Computed properties of K2FeGeTe4 (I-42m)

The starting structure is a calculated one from the Alexandria database (agm002282626).

Method
r2SCAN: meta-GGA DFT (our DFT code), gave the structure
M06-SX: hybrid DFT (VASP), relaxed for itself
PBEsol: plane-wave DFT (our DFT code), relaxed for itself

Computing times, on virtual CPUs of a shared AMD EPYC server
Method | k-points | One run
r2SCAN (our DFT code) | 4×4×4 | 1.8 min on 1 CPU
r2SCAN (GPAW) | 4×4×4 | not given
PBEsol (our DFT code) | 4×4×4 | 61 s on 1 CPU
r2SCAN+rVV10 (our DFT code) | 4×4×4 | 66 s on 1 CPU
mTASK (VASP) | 4×4×4 | not given
HSE06 (VASP) | 2×2×2 | not given
M06-SX (VASP) | 2×2×2 | not given
One run is the wall time to compute the 8-atom cell from scratch, at fixed geometry with those k-points, plus any analysis of its bands, orbitals and charges, which differs between methods. Semilocal runs correct the energies, forces and stresses of HSE06 (VASP) and M06-SX (VASP) for a coarse k-mesh, and a single run's time leaves them out.

Spin-orbit coupling is left out of the properties listed below, though the crystal holds Te. M06-SX is a screened hybrid meta-GGA of the Minnesota family, meant for both molecules and solids. Bulk K2FeGeTe4 was computed with parallel spins. At its relaxed geometry under PBEsol, the lower of two antiparallel starts ends about 20 meV per magnetic atom higher, and no other order was tried.

Structure
The crystal is tetragonal (I-42m). Its primitive cell in fractional coordinates:
a, b, c = 7.043, 7.043, 7.043 Å; α, β, γ = 104.81°, 104.81°, 119.26°
K 0 0.5 0.5
K 0.5 0 0.5
Fe 0 0 0
Ge 0.5 0.5 0
Te 0.4093 0.0874 0
Te 0.9126 0.9126 0.322
Te 0.0874 0.4093 0
Te 0.5907 0.5907 0.678

Properties
Band gap (eV): r2SCAN gives 0.20, M06-SX gives 1.13, PBEsol gives 0.04
Formation energy (eV/atom): r2SCAN gives −0.588, PBEsol gives −0.393
Spin moment per atom (μB): r2SCAN gives 0.50, M06-SX gives 0.50, PBEsol gives 0.50
Volume per atom (Å³): r2SCAN gives 32.87, M06-SX gives 32.76, PBEsol gives 31.02
Bulk modulus (GPa): PBEsol gives 20
Shear modulus (GPa): PBEsol gives 10

The r2SCAN gap is so narrow that the bands may be crossed or inverted. PBEsol+DMFT in the program w2dynamics has no result, as it moved more charge than its fixed density allows.

Stability
At 0 K, r2SCAN finds it unstable, with imaginary vibration at the zone centre (down to 303i cm⁻¹), though PBEsol finds no imaginary vibration at the zone centre.